Relaxed structures: MgTe

The amount of Ir in MgTe was varied, by putting it in place of one Mg atom in cells of 72, 48 and 32 atoms. In each cell the atoms and the lattice relaxed.

Ir substituting for Mg in MgTe (P63mc), 2.78% Ir, spin-polarized, relaxed in HSE06:
{"group": "P3m1", "cell": {"a": 13.713, "c": 14.871}, "sites": [["Ir", "1a", 0, 0, 0.4989], ["Mg", "1a", 0, 0, 0.997], ["Mg", "1b", "1/3", "2/3", 0.4983], ["Mg", "1b", "1/3", "2/3", 0.9986], ["Mg", "1c", "2/3", "1/3", 0.4988], ["Mg", "1c", "2/3", "1/3", 0.9984], ["Mg", "3d", 0.11, 0.22, 0.25], ["Mg", "3d", 0.1107, 0.2214, 0.7458], ["Mg", "3d", 0.1111, 0.5555, 0.2487], ["Mg", "3d", 0.1112, 0.5556, 0.7487], ["Mg", "3d", 0.4442, 0.2221, 0.248], ["Mg", "3d", 0.4443, 0.2221, 0.7487], ["Mg", "6e", 0.0004, 0.3329, 0.9985], ["Mg", "6e", 0.3318, 0.0006, 0.4984], ["Te", "1a", 0, 0, 0.1848], ["Te", "1a", 0, 0, 0.6786], ["Te", "1b", "1/3", "2/3", 0.187], ["Te", "1b", "1/3", "2/3", 0.6867], ["Te", "1c", "2/3", "1/3", 0.1866], ["Te", "1c", "2/3", "1/3", 0.6871], ["Te", "3d", 0.1061, 0.2122, 0.4395], ["Te", "3d", 0.1106, 0.5553, 0.4371], ["Te", "3d", 0.1109, 0.2217, 0.9346], ["Te", "3d", 0.1109, 0.5555, 0.9371], ["Te", "3d", 0.4442, 0.2221, 0.9371], ["Te", "3d", 0.4447, 0.2224, 0.4363], ["Te", "6e", 0.0007, 0.333, 0.1872], ["Te", "6e", 0.3337, 0.0002, 0.6865]]}

Ir substituting for Mg in MgTe (P63mc), 2.78% Ir, spin-polarized, relaxed in PBEsol:
{"group": "P3m1", "cell": {"a": 13.657, "c": 14.803}, "sites": [["Ir", "1a", 0, 0, 0.4995], ["Mg", "1a", 0, 0, 0.9967], ["Mg", "1b", "1/3", "2/3", 0.4982], ["Mg", "1b", "1/3", "2/3", 0.9985], ["Mg", "1c", "2/3", "1/3", 0.499], ["Mg", "1c", "2/3", "1/3", 0.9982], ["Mg", "3d", 0.1098, 0.2195, 0.2506], ["Mg", "3d", 0.1106, 0.2212, 0.7453], ["Mg", "3d", 0.1111, 0.5556, 0.2487], ["Mg", "3d", 0.1113, 0.5556, 0.7487], ["Mg", "3d", 0.4441, 0.2221, 0.7487], ["Mg", "3d", 0.4442, 0.2221, 0.2478], ["Mg", "6e", 0.0005, 0.3327, 0.9986], ["Mg", "6e", 0.3312, 0.0005, 0.4981], ["Te", "1a", 0, 0, 0.1845], ["Te", "1a", 0, 0, 0.6764], ["Te", "1b", "1/3", "2/3", 0.1869], ["Te", "1b", "1/3", "2/3", 0.6868], ["Te", "1c", "2/3", "1/3", 0.1865], ["Te", "1c", "2/3", "1/3", 0.6874], ["Te", "3d", 0.1044, 0.2088, 0.4406], ["Te", "3d", 0.1104, 0.5552, 0.4373], ["Te", "3d", 0.1108, 0.5554, 0.9373], ["Te", "3d", 0.1108, 0.2217, 0.9342], ["Te", "3d", 0.444, 0.222, 0.9373], ["Te", "3d", 0.4448, 0.2224, 0.4362], ["Te", "6e", 0.0009, 0.3329, 0.1875], ["Te", "6e", 0.3337, 0.0002, 0.6864]]}

Ir substituting for Mg in MgTe (P63mc), 2.78% Ir, spin-polarized, relaxed in r2SCAN:
{"group": "P3m1", "cell": {"a": 13.707, "c": 14.894}, "sites": [["Ir", "1a", 0, 0, 0.4994], ["Mg", "1a", 0, 0, 0.9971], ["Mg", "1b", "1/3", "2/3", 0.4984], ["Mg", "1b", "1/3", "2/3", 0.9987], ["Mg", "1c", "2/3", "1/3", 0.4989], ["Mg", "1c", "2/3", "1/3", 0.9985], ["Mg", "3d", 0.11, 0.2199, 0.2501], ["Mg", "3d", 0.1107, 0.2215, 0.7459], ["Mg", "3d", 0.1111, 0.5555, 0.2488], ["Mg", "3d", 0.1112, 0.5556, 0.7488], ["Mg", "3d", 0.4442, 0.2221, 0.2481], ["Mg", "3d", 0.4443, 0.2221, 0.7488], ["Mg", "6e", 0.0004, 0.3329, 0.9987], ["Mg", "6e", 0.3317, 0.0006, 0.4985], ["Te", "1a", 0, 0, 0.1847], ["Te", "1a", 0, 0, 0.6786], ["Te", "1b", "1/3", "2/3", 0.1868], ["Te", "1b", "1/3", "2/3", 0.6866], ["Te", "1c", "2/3", "1/3", 0.1865], ["Te", "1c", "2/3", "1/3", 0.687], ["Te", "3d", 0.1059, 0.2118, 0.4395], ["Te", "3d", 0.1106, 0.5553, 0.437], ["Te", "3d", 0.1109, 0.2218, 0.9345], ["Te", "3d", 0.1109, 0.5555, 0.937], ["Te", "3d", 0.4442, 0.2221, 0.937], ["Te", "3d", 0.4447, 0.2224, 0.4361], ["Te", "6e", 0.0007, 0.333, 0.1871], ["Te", "6e", 0.3337, 0.0002, 0.6864]]}

Ir substituting for Mg in MgTe (P63mc), 4.17% Ir, spin-polarized, relaxed in HSE06:
{"group": "R3", "cell": {"a": 15.811, "c": 22.311}, "sites": [["Ir", "3a", 0, 0, 0.4998], ["Mg", "3a", 0, 0, 0.1643], ["Mg", "3a", 0, 0, 0.8322], ["Mg", "9b", 0.0001, 0.3336, 0.6656], ["Mg", "9b", 0.0002, 0.5011, 0.4989], ["Mg", "9b", 0.0002, 0.8331, 0.9989], ["Mg", "9b", 0.0024, 0.5005, 0.1654], ["Mg", "9b", 0.165, 0.1648, 0.3333], ["Mg", "9b", 0.1661, 0.1661, 0.6645], ["Mg", "9b", 0.1672, 0.3359, 0.1664], ["Te", "3a", 0, 0, 0.2896], ["Te", "3a", 0, 0, 0.6196], ["Te", "3a", 0, 0, 0.9578], ["Te", "9b", 0.0009, 0.5007, 0.9585], ["Te", "9b", 0.0009, 0.3336, 0.7911], ["Te", "9b", 0.0017, 0.8329, 0.1243], ["Te", "9b", 0.159, 0.1587, 0.4597], ["Te", "9b", 0.1666, 0.3334, 0.6241], ["Te", "9b", "1/6", 0.8325, 0.9579], ["Te", "9b", 0.167, 0.6682, 0.457]]}

Ir substituting for Mg in MgTe (P63mc), 4.17% Ir, spin-polarized, relaxed in PBEsol:
{"group": "R3", "cell": {"a": 15.747, "c": 22.203}, "sites": [["Ir", "3a", 0, 0, 0.5005], ["Mg", "3a", 0, 0, 0.1638], ["Mg", "3a", 0, 0, 0.8324], ["Mg", "9b", 0, 0.3332, 0.9988], ["Mg", "9b", 0.0001, 0.8342, 0.6645], ["Mg", "9b", 0.0001, 0.5011, 0.4989], ["Mg", "9b", 0.0002, 0.8329, 0.9988], ["Mg", "9b", 0.0032, 0.501, 0.165], ["Mg", "9b", 0.1647, 0.1644, 0.3335], ["Mg", "9b", 0.1678, 0.3368, 0.1664], ["Te", "3a", 0, 0, 0.2892], ["Te", "3a", 0, 0, 0.6185], ["Te", "3a", 0, 0, 0.958], ["Te", "9b", 0, 0.5, 0.2906], ["Te", "9b", 0.0009, 0.5009, 0.9587], ["Te", "9b", 0.001, 0.3337, 0.7911], ["Te", "9b", 0.0021, 0.8327, 0.1243], ["Te", "9b", 0.1563, 0.156, 0.4602], ["Te", "9b", 0.1668, 0.8324, 0.9579], ["Te", "9b", 0.167, 0.6684, 0.4571]]}

Ir substituting for Mg in MgTe (P63mc), 4.17% Ir, spin-polarized, relaxed in r2SCAN:
{"group": "R3", "cell": {"a": 15.811, "c": 22.336}, "sites": [["Ir", "3a", 0, 0, 0.1667], ["Mg", "3a", 0, 0, 0.4989], ["Mg", "3a", 0, 0, 0.8311], ["Mg", "9b", 0.0001, 0.3336, 0.3323], ["Mg", "9b", 0.0001, 0.5011, 0.1656], ["Mg", "9b", 0.0002, 0.8331, 0.6656], ["Mg", "9b", 0.0025, 0.5005, 0.8321], ["Mg", "9b", 0.165, 0.1648, 0], ["Mg", "9b", 0.1661, 0.1661, 0.3312], ["Mg", "9b", 0.1673, 0.336, 0.8331], ["Te", "3a", 0, 0, 0.2862], ["Te", "3a", 0, 0, 0.6243], ["Te", "3a", 0, 0, 0.9562], ["Te", "9b", 0.0009, 0.5007, 0.6251], ["Te", "9b", 0.0009, 0.3336, 0.4577], ["Te", "9b", 0.0017, 0.8329, 0.7909], ["Te", "9b", 0.1587, 0.1585, 0.1263], ["Te", "9b", 0.1666, 0.3334, 0.2907], ["Te", "9b", 0.1667, 0.8325, 0.6245], ["Te", "9b", 0.167, 0.6682, 0.1236]]}

Ir substituting for Mg in MgTe (P63mc), 6.25% Ir, spin-polarized, relaxed in HSE06:
32
Lattice="-6.8394 3.9487 7.4292 6.8399 -3.949 7.4298 4.5587 7.8953 7.4295" pbc="T T T"
Te 2.276 -1.299 2.781
Mg -2.256 1.329 3.719
Mg 2.254 1.33 3.72
Te -2.172 1.369 6.535
Te 2.178 1.374 6.536
Te 0.007 5.145 6.535
Mg 2.258 -1.3 7.409
Ir 0.002 2.631 7.424
Mg 4.534 2.643 7.409
Mg -4.519 2.654 7.412
Mg 2.282 6.565 7.409
Te 0.001 2.631 10.094
Te 6.838 -1.316 10.173
Te 4.577 2.627 10.207
Te -2.297 6.575 10.211
Te 2.284 6.592 10.21
Mg -2.276 1.321 11.09
Mg 2.277 1.317 11.081
Mg 6.841 1.288 11.149
Mg -0.002 5.258 11.09
Mg 4.56 5.261 11.125
Te 2.265 1.324 13.883
Te 4.562 5.231 13.923
Te -0.013 5.282 13.894
Te 9.096 5.264 13.895
Te -2.251 9.226 13.923
Mg -0.014 2.64 14.812
Mg 4.561 2.586 14.842
Mg 2.293 6.585 14.838
Te 2.271 6.57 17.639
Te 6.851 6.566 17.637
Mg 4.562 5.263 18.554

Ir substituting for Mg in MgTe (P63mc), 6.25% Ir, spin-polarized, relaxed in PBEsol:
32
Lattice="-6.8091 3.9312 7.3966 6.8103 -3.9319 7.398 4.5375 7.8579 7.3973" pbc="T T T"
Te 2.267 -1.29 2.771
Mg -2.242 1.325 3.711
Mg 2.241 1.326 3.714
Te -2.128 1.381 6.521
Te 2.133 1.388 6.523
Te 0.008 5.082 6.521
Mg 2.244 -1.287 7.376
Mg -4.488 2.644 7.379
Ir 0 2.619 7.402
Mg 4.505 2.629 7.376
Mg 2.269 6.531 7.374
Te 0.003 2.618 10.02
Te 6.809 -1.312 10.125
Te 4.56 2.613 10.163
Te -2.29 6.542 10.167
Te 2.273 6.563 10.165
Mg -2.263 1.317 11.037
Mg 2.266 1.311 11.026
Mg -0.003 5.23 11.037
Mg 6.811 1.276 11.109
Mg 4.539 5.235 11.076
Te 2.254 1.318 13.815
Te 9.051 5.24 13.831
Te -0.016 5.261 13.83
Te 4.542 5.2 13.863
Te -2.236 9.185 13.863
Mg -0.015 2.628 14.744
Mg 4.545 2.562 14.777
Mg 2.284 6.557 14.772
Te 2.259 6.537 17.563
Te 6.823 6.532 17.56
Mg 4.542 5.239 18.473

Ir substituting for Mg in MgTe (P63mc), 6.25% Ir, spin-polarized, relaxed in r2SCAN:
32
Lattice="-6.8384 3.9482 7.4395 6.8413 -3.9498 7.443 4.5577 7.8908 7.4413" pbc="T T T"
Te 2.278 -1.3 2.785
Mg -2.256 1.329 3.725
Mg 2.254 1.329 3.729
Te -2.169 1.373 6.543
Te 2.176 1.374 6.547
Te 0.004 5.138 6.543
Mg 2.258 -1.3 7.424
Ir 0.003 2.629 7.441
Mg 4.533 2.64 7.424
Mg -4.518 2.654 7.425
Mg 2.279 6.559 7.421
Te 0.005 2.628 10.108
Te 6.84 -1.318 10.189
Te 4.578 2.625 10.222
Te -2.296 6.571 10.224
Te 2.284 6.587 10.223
Mg -2.274 1.32 11.108
Mg 2.279 1.315 11.102
Mg -0.002 5.255 11.108
Mg 4.56 5.258 11.144
Mg 6.841 1.285 11.168
Te 2.266 1.322 13.904
Te 4.563 5.227 13.944
Te -0.012 5.28 13.914
Te 9.096 5.258 13.916
Te -2.251 9.222 13.942
Mg -0.013 2.638 14.837
Mg 4.562 2.582 14.868
Mg 2.295 6.583 14.863
Te 2.273 6.565 17.664
Te 6.852 6.56 17.663
Mg 4.563 5.259 18.585
